Relaxed structures: NbCo3

Films of NbCo3 with (111) faces were cut to different thicknesses. Each has the bulk's composition, and bare surfaces. The in-plane lattice was held at the bulk's, and all atoms relaxed.

NbCo3 (Pm-3m), relaxed in PBEsol (GPAW):
{"group": "Pm-3m", "cell": {"a": 3.59}, "sites": [["Co", "3c", 0, 0.5, 0.5], ["Nb", "1a", 0, 0, 0]]}

The (111) surface of NbCo3 (Pm-3m), 6.2 Å film, relaxed in PBEsol (GPAW):
12
Lattice="5.0776 0 0 -2.5388 4.3973 0 0 0 17.1378" pbc="T T F"
Nb 2.539 1.466 6.518
Co 0 1.46 6.563
Co -1.274 3.667 6.563
Co 1.274 3.667 6.563
Co 1.269 0.733 8.569
Co 3.808 0.733 8.569
Nb 0 2.932 8.569
Co 2.539 2.932 8.569
Nb 0 0 10.62
Co 2.539 0.006 10.574
Co 1.274 2.196 10.574
Co 3.803 2.196 10.574

The (111) surface of NbCo3 (Pm-3m), 8.3 Å film, relaxed in PBEsol (GPAW):
16
Lattice="5.0776 0 0 -2.5388 4.3973 0 0 0 19.2068" pbc="T T F"
Nb 2.539 1.466 6.534
Co 0 1.448 6.562
Co -1.285 3.673 6.562
Co 1.285 3.673 6.562
Nb 0 2.932 8.519
Co 1.286 0.743 8.569
Co 3.792 0.743 8.569
Co 2.539 2.912 8.569
Co 2.539 0.019 10.637
Co 1.286 2.189 10.637
Co 3.792 2.189 10.637
Nb 0 0 10.688
Co 0 1.483 12.644
Co -1.254 3.656 12.644
Co 1.254 3.656 12.644
Nb 2.539 1.466 12.672

The (111) surface of NbCo3 (Pm-3m), 10.3 Å film, relaxed in PBEsol (GPAW):
20
Lattice="5.0776 0 0 -2.5388 4.3973 0 0 0 21.2757" pbc="T T F"
Nb 2.539 1.466 6.522
Co 0 1.451 6.561
Co -1.283 3.672 6.561
Co 1.283 3.672 6.561
Nb 0 2.932 8.534
Co 1.288 0.744 8.566
Co 3.789 0.744 8.566
Co 2.539 2.91 8.566
Nb 0 0 10.638
Co 2.539 0 10.638
Co -1.269 2.199 10.638
Co 1.269 2.199 10.638
Co 0 1.488 12.71
Nb 2.539 1.466 12.741
Co -1.25 3.654 12.71
Co 1.25 3.654 12.71
Co 1.256 0.725 14.715
Co 3.821 0.725 14.715
Co 2.539 2.947 14.715
Nb 0 2.932 14.754

The (111) surface of NbCo3 (Pm-3m), 12.4 Å film, relaxed in PBEsol (GPAW):
24
Lattice="5.0776 0 0 -2.5388 4.3973 0 0 0 23.3446" pbc="T T F"
Nb 2.539 1.466 6.528
Co 0 1.448 6.555
Co -1.284 3.673 6.555
Co 1.284 3.673 6.555
Nb 0 2.932 8.522
Co 1.288 0.743 8.565
Co 3.79 0.743 8.565
Co 2.539 2.91 8.565
Co -1.266 2.2 10.636
Co 1.266 2.2 10.636
Co 0 4.394 10.636
Nb 0 0 10.653
Co 0 1.469 12.709
Nb 2.539 1.466 12.691
Co -1.266 3.663 12.709
Co 1.266 3.663 12.709
Co 1.251 0.722 14.779
Co 3.827 0.722 14.779
Nb 0 2.932 14.823
Co 2.539 2.953 14.779
Nb 0 0 16.816
Co 2.539 0.017 16.789
Co 1.284 2.19 16.789
Co 3.793 2.19 16.789
